Cubic SiGe2P4 from first principles

SiGe2P4 was built from Ge3N4 (Fd-3m) by replacing N by P, then replacing 33.3% of the Ge by Si in an ordered pattern.

Structure relaxed by r2SCAN in a DFT program. Relaxed separately: the hybrid HSE06, PBEsol and the machine-learned potential MACE-MPA-0.

Computing times, on virtual CPUs of a shared AMD EPYC server
Method | k-points | One run
r2SCAN | 6×6×6 | 31 s on 1 CPU
PBEsol | 6×6×6 | 23 s on 1 CPU
r2SCAN+rVV10 | 6×6×6 | 19 s on 1 CPU
HSE06 | 6×6×6 | 46 s on 8 CPUs
MACE-MPA-0 | n/a | under 1 s on 1 CPU
One run is the wall time to compute the 14-atom cell from scratch, at fixed geometry with those k-points, plus any analysis of its bands, orbitals and charges, which differs between methods.

The formation energy's elemental references include orthorhombic P. HSE06 tends to make a metal's bands too wide and its moments too large, so a GGA is often nearer to measurement. The density of states is a broadened average over interpolated bands, and can be 20% or more from the value at the Fermi level itself.

The crystal is cubic (Fd-3m). Its primitive cell in extended XYZ format, in Å:
14
Lattice="0 5.0562 5.0562 5.0562 0 5.0562 5.0562 5.0562 0" pbc="T T T"
P 8.906 8.906 8.906
P 3.735 3.735 3.735
P 3.735 6.378 6.378
P 8.906 6.263 6.263
P 6.263 6.263 8.906
P 6.378 6.378 3.735
P 6.378 3.735 6.378
P 6.263 8.906 6.263
Si 7.584 7.584 7.584
Si 5.056 5.056 5.056
Ge 1.264 1.264 1.264
Ge 1.264 3.792 3.792
Ge 3.792 3.792 1.264
Ge 3.792 1.264 3.792

At 0 K, r2SCAN finds no imaginary vibration at the zone centre, though PBEsol finds a vibration that is very soft or unstable. In r2SCAN it is unstable against its elements.

Property | Method and value
Formation energy (eV/atom) | r2SCAN gives 0.225, HSE06 gives 0.252, PBEsol gives 0.171, MACE-MPA-0 gives 0.187
Volume per atom (Å³) | r2SCAN gives 18.47, HSE06 gives 18.29, PBEsol gives 18.27, MACE-MPA-0 gives 19.03
Bulk modulus (GPa) | HSE06 gives 101, MACE-MPA-0 gives 82
Density of states within 0.4 eV of E_F (states/eV per atom) | r2SCAN gives 0.44, HSE06 gives 0.38, PBEsol gives 0.48

It has no band gap in r2SCAN, and the states at the Fermi level are mainly P p. It has none in HSE06 either.